Relaxed structures: CuCl

The crystal structure of CuCl was changed from wurtzite to zinc blende, R3m or rocksalt. The composition was held, and the atoms and the lattice relaxed within each structure's symmetry.

CuCl (P63mc), relaxed in PBEsol (Quantum ESPRESSO):
{"group": "P6_3mc", "cell": {"a": 3.715, "c": 6.187}, "sites": [["Cl", "2b", "1/3", "2/3", 0.0039], ["Cu", "2b", "1/3", "2/3", 0.3711]]}

CuCl (F-43m), started as R3m, relaxed in PBEsol (Quantum ESPRESSO):
{"group": "F-43m", "cell": {"a": 5.287}, "sites": [["Cl", "4d", 0.25, 0.25, 0.75], ["Cu", "4b", 0, 0, 0.5]]}
